Relaxed structures: AlAs

In strained AlAs, one Al atom in 16 was replaced by Zn, Sn or Pb. All runs used one cell of 32 atoms, in which the atoms and the lattice normal to the strained plane relaxed.

AlAs (Imm2), under -1.5% of biaxial strain in the (110) plane, relaxed in PBEsol (VASP):
{"group": "Imm2", "cell": {"a": 3.957, "b": 4.059, "c": 5.596}, "sites": [["Al", "2a", 0, 0, 0.0021], ["As", "2b", 0, 0.5, 0.2479]]}

Zn substituting for Al in AlAs (Imm2), under -1.5% of biaxial strain in the (110) plane, 1 in 16, relaxed in PBEsol (VASP):
{"group": "Fmm2", "cell": {"a": 15.828, "b": 16.233, "c": 11.192}, "sites": [["Al", "4a", 0, 0, 0.4988], ["Al", "8b", 0.25, 0.25, 0.499], ["Al", "8c", 0, 0.2495, 0.9971], ["Al", "8d", 0.2493, 0, 0.0004], ["Al", "16e", 0.1238, 0.1254, 0.7497], ["Al", "16e", 0.1253, 0.1239, 0.248], ["As", "8c", 0, 0.1242, 0.8776], ["As", "8c", 0, 0.1246, 0.3756], ["As", "8d", 0.1239, 0, 0.1251], ["As", "8d", 0.1247, 0, 0.6269], ["As", "16e", 0.1248, 0.2496, 0.1259], ["As", "16e", 0.2496, 0.1249, 0.8764], ["Zn", "4a", 0, 0, 0.998]]}

Sn substituting for Al in AlAs (Imm2), under -1.5% of biaxial strain in the (110) plane, 1 in 16, spin-polarized, relaxed in PBEsol (VASP):
{"group": "Fmm2", "cell": {"a": 15.828, "b": 16.461, "c": 11.192}, "sites": [["Al", "4a", 0, 0, 0.499], ["Al", "8b", 0.25, 0.25, 0.4973], ["Al", "8c", 0, 0.2458, 0.5011], ["Al", "8d", 0.2476, 0, 0.4979], ["Al", "16e", 0.125, 0.1267, 0.2506], ["Al", "16e", 0.1272, 0.1261, 0.7461], ["As", "8c", 0, 0.1235, 0.3772], ["As", "8c", 0, 0.1365, 0.8683], ["As", "8d", 0.124, 0, 0.6283], ["As", "8d", 0.1316, 0, 0.1343], ["As", "16e", 0.1259, 0.2496, 0.1258], ["As", "16e", 0.2499, 0.1249, 0.8775], ["Sn", "4a", 0, 0, 0.9924]]}

Pb substituting for Al in AlAs (Imm2), under -1.5% of biaxial strain in the (110) plane, 1 in 16, spin-polarized, relaxed in PBEsol (VASP):
{"group": "Fmm2", "cell": {"a": 15.828, "b": 16.522, "c": 11.192}, "sites": [["Al", "4a", 0, 0, 0.4992], ["Al", "8b", 0.25, 0.25, 0.4966], ["Al", "8c", 0, 0.2443, 0.501], ["Al", "8d", 0.247, 0, 0.5], ["Al", "16e", 0.1258, 0.1263, 0.2512], ["Al", "16e", 0.1274, 0.1272, 0.7456], ["As", "8c", 0, 0.1225, 0.3769], ["As", "8c", 0, 0.143, 0.8629], ["As", "8d", 0.1231, 0, 0.6296], ["As", "8d", 0.1349, 0, 0.1383], ["As", "16e", 0.1264, 0.2488, 0.1251], ["As", "16e", 0.2495, 0.1248, 0.8786], ["Pb", "4a", 0, 0, 0.988]]}
